Relaxed structures: Cd2ZnCl6

In Cd2ZnCl6, every Cl atom was replaced by F, Br or I. Each began in the structure of Cd2ZnCl6, and the atoms and the lattice relaxed within its symmetry.

Cd2ZnCl6 (P-3m1), relaxed in PBE+D3(BJ) (Quantum ESPRESSO):
{"group": "P-3m1", "cell": {"a": 3.748, "c": 17.641}, "sites": [["Cd", "2d", "1/3", "2/3", 0.1702], ["Cl", "2c", 0, 0, 0.2555], ["Cl", "2d", "1/3", "2/3", 0.4265], ["Cl", "2d", "1/3", "2/3", 0.9151], ["Zn", "1b", 0, 0, 0.5]]}

Cd2ZnCl6 (P-3m1), relaxed in LDA (GPAW):
{"group": "P-3m1", "cell": {"a": 3.653, "c": 17.064}, "sites": [["Cd", "2d", "1/3", "2/3", 0.1705], ["Cl", "2c", 0, 0, 0.2571], ["Cl", "2d", "1/3", "2/3", 0.4256], ["Cl", "2d", "1/3", "2/3", 0.9161], ["Zn", "1b", 0, 0, 0.5]]}

Cd2ZnBr6 (P-3m1), relaxed in LDA (GPAW):
{"group": "P-3m1", "cell": {"a": 3.82, "c": 18.386}, "sites": [["Br", "2c", 0, 0, 0.2564], ["Br", "2d", "1/3", "2/3", 0.4241], ["Br", "2d", "1/3", "2/3", 0.9166], ["Cd", "2d", "1/3", "2/3", 0.1699], ["Zn", "1b", 0, 0, 0.5]]}

Cd2ZnI6 (P-3m1), relaxed in LDA (GPAW):
{"group": "P-3m1", "cell": {"a": 4.093, "c": 20.037}, "sites": [["Cd", "2d", "1/3", "2/3", 0.1697], ["I", "2c", 0, 0, 0.2557], ["I", "2d", "1/3", "2/3", 0.4227], ["I", "2d", "1/3", "2/3", 0.9164], ["Zn", "1b", 0, 0, 0.5]]}

Cd2ZnBr6 (P-3m1), held on the lattice of Cd2ZnCl6, relaxed in PBE+D3(BJ) (Quantum ESPRESSO) (doubtful):
{"group": "P-3m1", "cell": {"a": 3.746, "c": 17.601}, "sites": [["Br", "2c", 0, 0, 0.2642], ["Br", "2d", "1/3", "2/3", 0.4185], ["Br", "2d", "1/3", "2/3", 0.9233], ["Cd", "2d", "1/3", "2/3", 0.1705], ["Zn", "1b", 0, 0, 0.5]]}

Cd2ZnBr6 (P-3m1), held on the lattice of Cd2ZnCl6, relaxed in LDA (GPAW):
{"group": "P-3m1", "cell": {"a": 3.653, "c": 17.074}, "sites": [["Br", "2c", 0, 0, 0.2654], ["Br", "2d", "1/3", "2/3", 0.4177], ["Br", "2d", "1/3", "2/3", 0.9243], ["Cd", "2d", "1/3", "2/3", 0.1705], ["Zn", "1b", 0, 0, 0.5]]}
